BeCd3Hg3S7 (R3m)

The starting structure is that of CdS (F-43m), with 1/7 of the Cd replaced by Be and 3/7 of the Cd replaced by Hg in one ordered arrangement.

How was it computed?
We optimised the atoms and lattice with plane-wave LDA in VASP, keeping the symmetry. For comparison we relaxed it with the machine-learned potential PET-OMat-S.

Computing times, on virtual CPUs of a shared server
Method | k-points | One run
LDA (VASP) | 7×7×7 | 2.2 min on 12 CPUs
PET-OMat-S | n/a | under 1 s on 1 CPU
One run is the wall time to compute the 14-atom cell from scratch, at fixed geometry with those k-points, plus any analysis of its bands, orbitals and charges, which differs between methods.

A machine-learned potential finds that this structure, once disturbed, distorts and gains at least 24 meV per atom. Spin-orbit coupling is left out of the properties listed below, though the crystal holds Hg. The formation energy's elemental references include the S8 molecule.

What does the calculation predict?
Band gap (eV): LDA gives 0.16
Formation energy (eV/atom): LDA gives −0.494, PET-OMat-S gives −0.407
Volume per atom (Å³): LDA gives 22.92, PET-OMat-S gives 24.79
Bulk modulus (GPa): PET-OMat-S gives 53

The LDA gap is so narrow that the bands may be crossed or inverted.

What is known of its stability?
At 0 K, PET-OMat-S finds it unstable, with imaginary vibration in a supercell of 56 atoms (down to 168i cm⁻¹).

Where are the atoms?
data_BeCd3Hg3S7
_symmetry_space_group_name_H-M 'R3m'
_symmetry_Int_Tables_number 160
_cell_length_a 3.996
_cell_length_b 3.996
_cell_length_c 69.589
_cell_angle_alpha 90
_cell_angle_beta 90
_cell_angle_gamma 120
loop_
_atom_site_label
_atom_site_fract_x
_atom_site_fract_y
_atom_site_fract_z
Be1 0 0 0.5702
S1 0 0 0.9613
S2 0 0 0.2443
S3 0 0 0.5409
S4 0 0 0.8256
S5 0 0 0.11
S6 0 0 0.3934
S7 0 0 0.6779
Cd1 0 0 0.8611
Cd2 0 0 0.1455
Cd3 0 0 0.7135
Hg1 0 0 0.997
Hg2 0 0 0.2802
Hg3 0 0 0.4291